Relaxed structures: CdZnNbVO7

Biaxial strain was applied to CdZnNbVO7 in the (001) plane. Positive strain is tensile. Indices refer to the conventional cell of the ordered crystal (P1). The atoms and the rest of the lattice relaxed, so that the only stress is the imposed one.

CdZnNbVO7 (P1), -1% biaxial strain in the (001) plane, relaxed in PBE:
11
Lattice="1.0054 -5.2801 0.0042 0.7989 1.672 5.6629 -5.3099 -0.0004 -0.0057" pbc="T T T"
O -3.264 -2.069 0.491
Zn -1.749 -3.047 1.469
Nb -4.322 -0.888 1.453
O -0.652 -1.554 2.148
O -3.391 0.552 2.16
O -3.466 -1.894 3.26
O 0.087 -3.983 3.66
Cd -1.779 -0.65 3.973
V 0.936 -2.803 4.462
O -0.156 -1.767 5.29
O -3.277 -3.547 5.603

CdZnNbVO7 (P1), -2% biaxial strain in the (001) plane, relaxed in PBE:
11
Lattice="0.9953 -5.2267 0.0097 0.7954 1.6502 5.7212 -5.2562 -0.0004 -0.0099" pbc="T T T"
O -3.237 -2.075 0.497
Zn -1.722 -3.017 1.479
Nb -4.282 -0.882 1.455
O -0.658 -1.524 2.175
O -3.356 0.547 2.176
O -3.426 -1.887 3.281
O 0.057 -3.935 3.719
Cd -1.759 -0.661 4.036
V 0.939 -2.775 4.511
O -0.126 -1.723 5.352
O -3.223 -3.529 5.645

CdZnNbVO7 (P1), -3% biaxial strain in the (001) plane, relaxed in PBE:
11
Lattice="0.9851 -5.1733 0.0149 0.7918 1.6286 5.7798 -5.2026 -0.0004 -0.0138" pbc="T T T"
O -3.21 -2.084 0.503
Zn -1.694 -2.988 1.489
Nb -4.241 -0.876 1.455
O -0.663 -1.492 2.201
O -3.319 0.54 2.19
O -3.388 -1.883 3.303
O 0.017 -3.882 3.786
Cd -1.737 -0.674 4.096
V 0.941 -2.747 4.561
O -0.091 -1.674 5.416
O -3.17 -3.51 5.686

CdZnNbVO7 (P1), -3% biaxial strain in the (001) plane, other dimensions held, relaxed in PBE:
11
Lattice="0.9852 -5.1734 -0.0001 0.777 1.6415 5.6021 -5.2026 -0.0003 0" pbc="T T T"
O -3.19 -2.113 0.489
Nb -4.238 -0.896 1.42
Zn -1.678 -2.991 1.522
O -0.672 -1.452 2.161
O -3.364 0.539 2.155
O -3.358 -1.897 3.18
O -0.076 -3.807 3.582
Cd -1.738 -0.623 3.986
V 0.91 -2.736 4.386
O -0.048 -1.644 5.291
O -3.19 -3.574 5.44
